Relaxed structures: ZnO

In ZnO, every Zn atom was replaced by Mg, Cu or Cd. Each began in the structure of ZnO, and the atoms and the lattice relaxed within its symmetry.

ZnO (P3m1), relaxed in BEEF-vdW (VASP):
{"group": "P3m1", "cell": {"a": 3.296, "c": 16.056}, "sites": [["O", "1a", 0, 0, 0.1259], ["O", "1a", 0, 0, 0.4591], ["O", "1a", 0, 0, 0.7925], ["O", "1b", "1/3", "2/3", 0.2925], ["O", "1b", "1/3", "2/3", 0.6256], ["O", "1c", "2/3", "1/3", 0.9591], ["Zn", "1a", 0, 0, 0], ["Zn", "1a", 0, 0, 0.3335], ["Zn", "1a", 0, 0, 0.6666], ["Zn", "1b", "1/3", "2/3", 0.1669], ["Zn", "1b", "1/3", "2/3", 0.5], ["Zn", "1c", "2/3", "1/3", 0.8335]]}

ZnO (P3m1), relaxed in B3PW91 (VASP):
{"group": "P3m1", "cell": {"a": 3.255, "c": 15.807}, "sites": [["O", "1a", 0, 0, 0.1261], ["O", "1a", 0, 0, 0.4592], ["O", "1a", 0, 0, 0.7926], ["O", "1b", "1/3", "2/3", 0.2928], ["O", "1b", "1/3", "2/3", 0.6257], ["O", "1c", "2/3", "1/3", 0.9592], ["Zn", "1a", 0, 0, 0.3333], ["Zn", "1a", 0, 0, 0.6664], ["Zn", "1a", 0, 0, 0.9999], ["Zn", "1b", "1/3", "2/3", 0.1669], ["Zn", "1b", "1/3", "2/3", 0.4998], ["Zn", "1c", "2/3", "1/3", 0.8333]]}

ZnO (P3m1), relaxed in vdW-DF-cx (SIESTA):
{"group": "P3m1", "cell": {"a": 3.234, "c": 15.759}, "sites": [["O", "1a", 0, 0, 0.1258], ["O", "1a", 0, 0, 0.459], ["O", "1a", 0, 0, 0.7922], ["O", "1b", "1/3", "2/3", 0.2925], ["O", "1b", "1/3", "2/3", 0.6256], ["O", "1c", "2/3", "1/3", 0.9591], ["Zn", "1a", 0, 0, 0.3336], ["Zn", "1a", 0, 0, 0.6665], ["Zn", "1a", 0, 0, 0], ["Zn", "1b", "1/3", "2/3", 0.1672], ["Zn", "1b", "1/3", "2/3", 0.5002], ["Zn", "1c", "2/3", "1/3", 0.8337]]}

MgO (P3m1), relaxed in BEEF-vdW (VASP):
{"group": "P3m1", "cell": {"a": 3.293, "c": 15.704}, "sites": [["Mg", "1a", 0, 0, 0.3328], ["Mg", "1a", 0, 0, 0.6644], ["Mg", "1a", 0, 0, 0.9991], ["Mg", "1b", "1/3", "2/3", 0.1673], ["Mg", "1b", "1/3", "2/3", 0.4982], ["Mg", "1c", "2/3", "1/3", 0.8327], ["O", "1a", 0, 0, 0.1277], ["O", "1a", 0, 0, 0.46], ["O", "1a", 0, 0, 0.793], ["O", "1b", "1/3", "2/3", 0.2945], ["O", "1b", "1/3", "2/3", 0.6255], ["O", "1c", "2/3", "1/3", 0.9601]]}

MgO (P3m1), relaxed in r2SCAN+D3(BJ) (our DFT code):
{"group": "P3m1", "cell": {"a": 3.245, "c": 15.409}, "sites": [["Mg", "1a", 0, 0, 0.3326], ["Mg", "1a", 0, 0, 0.6643], ["Mg", "1a", 0, 0, 0.9988], ["Mg", "1b", "1/3", "2/3", 0.167], ["Mg", "1b", "1/3", "2/3", 0.4982], ["Mg", "1c", "2/3", "1/3", 0.8326], ["O", "1a", 0, 0, 0.1277], ["O", "1a", 0, 0, 0.4602], ["O", "1a", 0, 0, 0.7933], ["O", "1b", "1/3", "2/3", 0.2946], ["O", "1b", "1/3", "2/3", 0.6258], ["O", "1c", "2/3", "1/3", 0.9602]]}

MgO (P3m1), relaxed in HSE06 (our DFT code):
{"group": "P3m1", "cell": {"a": 3.256, "c": 15.492}, "sites": [["Mg", "1a", 0, 0, 0.3327], ["Mg", "1a", 0, 0, 0.6645], ["Mg", "1a", 0, 0, 0.9989], ["Mg", "1b", "1/3", "2/3", 0.1671], ["Mg", "1b", "1/3", "2/3", 0.4983], ["Mg", "1c", "2/3", "1/3", 0.8327], ["O", "1a", 0, 0, 0.1276], ["O", "1a", 0, 0, 0.4601], ["O", "1a", 0, 0, 0.7932], ["O", "1b", "1/3", "2/3", 0.2945], ["O", "1b", "1/3", "2/3", 0.6257], ["O", "1c", "2/3", "1/3", 0.9601]]}

MgO (P3m1), relaxed in vdW-DF-cx (SIESTA):
{"group": "P3m1", "cell": {"a": 3.312, "c": 15.681}, "sites": [["Mg", "1a", 0, 0, 0.3324], ["Mg", "1a", 0, 0, 0.664], ["Mg", "1a", 0, 0, 0.9988], ["Mg", "1b", "1/3", "2/3", 0.1671], ["Mg", "1b", "1/3", "2/3", 0.4978], ["Mg", "1c", "2/3", "1/3", 0.8323], ["O", "1a", 0, 0, 0.1281], ["O", "1a", 0, 0, 0.4603], ["O", "1a", 0, 0, 0.7934], ["O", "1b", "1/3", "2/3", 0.2949], ["O", "1b", "1/3", "2/3", 0.6257], ["O", "1c", "2/3", "1/3", 0.9604]]}

CuO (P3m1), relaxed in r2SCAN (our DFT code) (doubtful: two programs disagree under PBEsol):
{"group": "P3m1", "cell": {"a": 3.111, "c": 15.894}, "sites": [["Cu", "1a", 0, 0, 0.0027], ["Cu", "1a", 0, 0, 0.3361], ["Cu", "1a", 0, 0, 0.67], ["Cu", "1b", "1/3", "2/3", 0.1687], ["Cu", "1b", "1/3", "2/3", 0.5033], ["Cu", "1c", "2/3", "1/3", 0.8358], ["O", "1a", 0, 0, 0.1231], ["O", "1a", 0, 0, 0.4562], ["O", "1a", 0, 0, 0.7906], ["O", "1b", "1/3", "2/3", 0.2889], ["O", "1b", "1/3", "2/3", 0.6235], ["O", "1c", "2/3", "1/3", 0.9563]]}

CuO (P3m1), relaxed in PBEsol (our DFT code) (doubtful: two programs disagree under PBEsol):
{"group": "P3m1", "cell": {"a": 3.096, "c": 15.882}, "sites": [["Cu", "1a", 0, 0, 0.0029], ["Cu", "1a", 0, 0, 0.3364], ["Cu", "1a", 0, 0, 0.6703], ["Cu", "1b", "1/3", "2/3", 0.1689], ["Cu", "1b", "1/3", "2/3", 0.5035], ["Cu", "1c", "2/3", "1/3", 0.836], ["O", "1a", 0, 0, 0.1229], ["O", "1a", 0, 0, 0.456], ["O", "1a", 0, 0, 0.7904], ["O", "1b", "1/3", "2/3", 0.2887], ["O", "1b", "1/3", "2/3", 0.6233], ["O", "1c", "2/3", "1/3", 0.9561]]}

CuO (P3m1), relaxed in BEEF-vdW (VASP):
{"group": "P3m1", "cell": {"a": 3.199, "c": 16.117}, "sites": [["Cu", "1a", 0, 0, 0.0021], ["Cu", "1a", 0, 0, 0.3354], ["Cu", "1a", 0, 0, 0.6695], ["Cu", "1b", "1/3", "2/3", 0.168], ["Cu", "1b", "1/3", "2/3", 0.5026], ["Cu", "1c", "2/3", "1/3", 0.8351], ["O", "1a", 0, 0, 0.1238], ["O", "1a", 0, 0, 0.4569], ["O", "1a", 0, 0, 0.7913], ["O", "1b", "1/3", "2/3", 0.2896], ["O", "1b", "1/3", "2/3", 0.6241], ["O", "1c", "2/3", "1/3", 0.957]]}

CuO (P3m1), relaxed in r2SCAN+D3(BJ) (our DFT code) (doubtful: a missing or small moment may come from starting with too little spin, or none):
{"group": "P3m1", "cell": {"a": 3.093, "c": 15.885}, "sites": [["Cu", "1a", 0, 0, 0.0029], ["Cu", "1a", 0, 0, 0.3364], ["Cu", "1a", 0, 0, 0.6703], ["Cu", "1b", "1/3", "2/3", 0.169], ["Cu", "1b", "1/3", "2/3", 0.5035], ["Cu", "1c", "2/3", "1/3", 0.8361], ["O", "1a", 0, 0, 0.1229], ["O", "1a", 0, 0, 0.456], ["O", "1a", 0, 0, 0.7903], ["O", "1b", "1/3", "2/3", 0.2887], ["O", "1b", "1/3", "2/3", 0.6232], ["O", "1c", "2/3", "1/3", 0.9561]]}

CuO (P3m1), relaxed in vdW-DF-cx (SIESTA):
{"group": "P3m1", "cell": {"a": 3.119, "c": 16.051}, "sites": [["Cu", "1a", 0, 0, 0.003], ["Cu", "1a", 0, 0, 0.3365], ["Cu", "1a", 0, 0, 0.6702], ["Cu", "1b", "1/3", "2/3", 0.1693], ["Cu", "1b", "1/3", "2/3", 0.5034], ["Cu", "1c", "2/3", "1/3", 0.8362], ["O", "1a", 0, 0, 0.1229], ["O", "1a", 0, 0, 0.4559], ["O", "1a", 0, 0, 0.7901], ["O", "1b", "1/3", "2/3", 0.2888], ["O", "1b", "1/3", "2/3", 0.6229], ["O", "1c", "2/3", "1/3", 0.956]]}

CdO (P3m1), relaxed in BEEF-vdW (VASP):
{"group": "P3m1", "cell": {"a": 3.688, "c": 17.775}, "sites": [["Cd", "1a", 0, 0, 0.3329], ["Cd", "1a", 0, 0, 0.6659], ["Cd", "1a", 0, 0, 0.9996], ["Cd", "1b", "1/3", "2/3", 0.1666], ["Cd", "1b", "1/3", "2/3", 0.4993], ["Cd", "1c", "2/3", "1/3", 0.833], ["O", "1a", 0, 0, 0.1267], ["O", "1a", 0, 0, 0.4596], ["O", "1a", 0, 0, 0.793], ["O", "1b", "1/3", "2/3", 0.2933], ["O", "1b", "1/3", "2/3", 0.6259], ["O", "1c", "2/3", "1/3", 0.9596]]}

CdO (P3m1), relaxed in B3PW91 (VASP):
{"group": "P3m1", "cell": {"a": 3.632, "c": 17.459}, "sites": [["Cd", "1a", 0, 0, 0.3328], ["Cd", "1a", 0, 0, 0.6657], ["Cd", "1a", 0, 0, 0.9995], ["Cd", "1b", "1/3", "2/3", 0.1666], ["Cd", "1b", "1/3", "2/3", 0.4991], ["Cd", "1c", "2/3", "1/3", 0.8328], ["O", "1a", 0, 0, 0.1269], ["O", "1a", 0, 0, 0.4597], ["O", "1a", 0, 0, 0.7931], ["O", "1b", "1/3", "2/3", 0.2934], ["O", "1b", "1/3", "2/3", 0.626], ["O", "1c", "2/3", "1/3", 0.9597]]}

CdO (P3m1), relaxed in HSE06 (our DFT code):
{"group": "P3m1", "cell": {"a": 3.614, "c": 17.326}, "sites": [["Cd", "1a", 0, 0, 0.3327], ["Cd", "1a", 0, 0, 0.6655], ["Cd", "1a", 0, 0, 0.9993], ["Cd", "1b", "1/3", "2/3", 0.1665], ["Cd", "1b", "1/3", "2/3", 0.4989], ["Cd", "1c", "2/3", "1/3", 0.8327], ["O", "1a", 0, 0, 0.127], ["O", "1a", 0, 0, 0.4599], ["O", "1a", 0, 0, 0.7933], ["O", "1b", "1/3", "2/3", 0.2936], ["O", "1b", "1/3", "2/3", 0.6261], ["O", "1c", "2/3", "1/3", 0.9598]]}

CdO (P3m1), relaxed in vdW-DF-cx (SIESTA):
{"group": "P3m1", "cell": {"a": 3.642, "c": 16.856}, "sites": [["Cd", "1a", 0, 0, 0.3308], ["Cd", "1a", 0, 0, 0.6633], ["Cd", "1a", 0, 0, 0.9973], ["Cd", "1b", "1/3", "2/3", 0.1648], ["Cd", "1b", "1/3", "2/3", 0.4969], ["Cd", "1c", "2/3", "1/3", 0.8309], ["O", "1a", 0, 0, 0.1291], ["O", "1a", 0, 0, 0.4619], ["O", "1a", 0, 0, 0.795], ["O", "1b", "1/3", "2/3", 0.2958], ["O", "1b", "1/3", "2/3", 0.6278], ["O", "1c", "2/3", "1/3", 0.9617]]}

MgO (P3m1), held on the lattice of ZnO, relaxed in BEEF-vdW (VASP):
{"group": "P3m1", "cell": {"a": 3.296, "c": 16.056}, "sites": [["Mg", "1a", 0, 0, 0.3336], ["Mg", "1a", 0, 0, 0.6652], ["Mg", "1a", 0, 0, 0.9999], ["Mg", "1b", "1/3", "2/3", 0.1679], ["Mg", "1b", "1/3", "2/3", 0.499], ["Mg", "1c", "2/3", "1/3", 0.8334], ["O", "1a", 0, 0, 0.127], ["O", "1a", 0, 0, 0.4592], ["O", "1a", 0, 0, 0.7923], ["O", "1b", "1/3", "2/3", 0.2937], ["O", "1b", "1/3", "2/3", 0.6248], ["O", "1c", "2/3", "1/3", 0.9594]]}

MgO (P3m1), held on the lattice of ZnO, relaxed in r2SCAN+D3(BJ) (our DFT code):
{"group": "P3m1", "cell": {"a": 3.219, "c": 15.634}, "sites": [["Mg", "1a", 0, 0, 0.3334], ["Mg", "1a", 0, 0, 0.6654], ["Mg", "1a", 0, 0, 0.9996], ["Mg", "1b", "1/3", "2/3", 0.1675], ["Mg", "1b", "1/3", "2/3", 0.4992], ["Mg", "1c", "2/3", "1/3", 0.8334], ["O", "1a", 0, 0, 0.1267], ["O", "1a", 0, 0, 0.4594], ["O", "1a", 0, 0, 0.7925], ["O", "1b", "1/3", "2/3", 0.2936], ["O", "1b", "1/3", "2/3", 0.6252], ["O", "1c", "2/3", "1/3", 0.9594]]}

MgO (P3m1), held on the lattice of ZnO, relaxed in HSE06 (our DFT code):
{"group": "P3m1", "cell": {"a": 3.243, "c": 15.73}, "sites": [["Mg", "1a", 0, 0, 0.3333], ["Mg", "1a", 0, 0, 0.6654], ["Mg", "1a", 0, 0, 0.9996], ["Mg", "1b", "1/3", "2/3", 0.1675], ["Mg", "1b", "1/3", "2/3", 0.4991], ["Mg", "1c", "2/3", "1/3", 0.8333], ["O", "1a", 0, 0, 0.1268], ["O", "1a", 0, 0, 0.4594], ["O", "1a", 0, 0, 0.7926], ["O", "1b", "1/3", "2/3", 0.2936], ["O", "1b", "1/3", "2/3", 0.6252], ["O", "1c", "2/3", "1/3", 0.9594]]}

MgO (P3m1), held on the lattice of ZnO, relaxed in vdW-DF-cx (SIESTA):
{"group": "P3m1", "cell": {"a": 3.235, "c": 15.755}, "sites": [["Mg", "1a", 0, 0, 0.3335], ["Mg", "1a", 0, 0, 0.6654], ["Mg", "1a", 0, 0, 0.9999], ["Mg", "1b", "1/3", "2/3", 0.1678], ["Mg", "1b", "1/3", "2/3", 0.4993], ["Mg", "1c", "2/3", "1/3", 0.8333], ["O", "1a", 0, 0, 0.1267], ["O", "1a", 0, 0, 0.4593], ["O", "1a", 0, 0, 0.7923], ["O", "1b", "1/3", "2/3", 0.2936], ["O", "1b", "1/3", "2/3", 0.625], ["O", "1c", "2/3", "1/3", 0.9593]]}
